B4AsP3 (P63mc)

B4AsP3 was derived from BP (P63mc) by replacing 25% of the P by As in an ordered pattern.

We optimised the atoms and lattice with plane-wave r2SCAN in VASP, keeping the symmetry. We then ran the hybrid HSE06 (VASP) on the result.

Computing times, on virtual CPUs of a shared Intel Xeon server
Method | k-points | One run
r2SCAN (VASP) | 5×5×5 | not given
r2SCAN+D3(BJ) (GPAW) | 5×5×5 | 3.4 min on 2 CPUs
HSE06 (VASP) | 3×3×3 | not given
One run is the wall time to compute the 16-atom cell from scratch, at fixed geometry with those k-points, plus any analysis of its bands, orbitals and charges, which differs between methods.

The formation energy's elemental references include orthorhombic P. For the thermal conductivity, force constants were fitted to randomly displaced supercells, with k-meshes of their own, for the phonons' Boltzmann equation with three-phonon, four-phonon and isotope scattering. The crystal is perfect, ordered and at its 0 K volume, and conduction and scattering by electrons are left out. With r2SCAN or PBEsol, half of about 90 measured crystals came within a fifth and nine in ten within a factor of 2, not counting the softest and most anharmonic, for which no value is given. Where no program gave Born charges under r2SCAN, PBEsol's were used, which in eleven tests changed a value by up to 4%. A random alloy can conduct several times less than an ordered one, and tens of times less if its masses differ widely. A learned potential lacks long-range dipole forces, and is typically 10 to 25% from DFT.

The crystal is hexagonal (P63mc). Its primitive cell in extended XYZ format, in Å:
16
Lattice="0 0 -5.361 3.2316 -5.5974 0 -3.2316 -5.5974 0" pbc="T T T"
B 0 -9.386 -5.337
B 1.666 -6.501 -5.337
B -1.666 -6.501 -5.337
B 0 -3.732 -0.071
B -1.666 -4.693 -2.656
B 0 -1.808 -2.656
B 0 -7.463 -2.752
B 1.666 -4.693 -2.656
P 0 -9.347 -3.355
P 1.631 -6.521 -3.355
P -1.631 -6.521 -3.355
P -1.631 -4.673 -0.674
P 0 -1.848 -0.674
P 1.631 -4.673 -0.674
As 0 -3.732 -3.357
As 0 -7.463 -0.677

At 0 K, r2SCAN finds no imaginary vibration at the zone centre. Its r2SCAN energy of mixing from BP and BAs in the P63mc structure is +7 meV/atom.

Method | Band gap (eV) | Formation energy (eV/atom) | Volume per atom (Å³) | Mean lattice thermal conductivity at 300 K (W/(m K))
r2SCAN | 1.07 | −0.377 | 12.12 | 253
HSE06 | 1.59 | n/a | n/a | n/a

In r2SCAN the gap is direct in this ordered cell; the valence edge is mainly B p and P p; the conduction edge is mainly B s, B p and As s.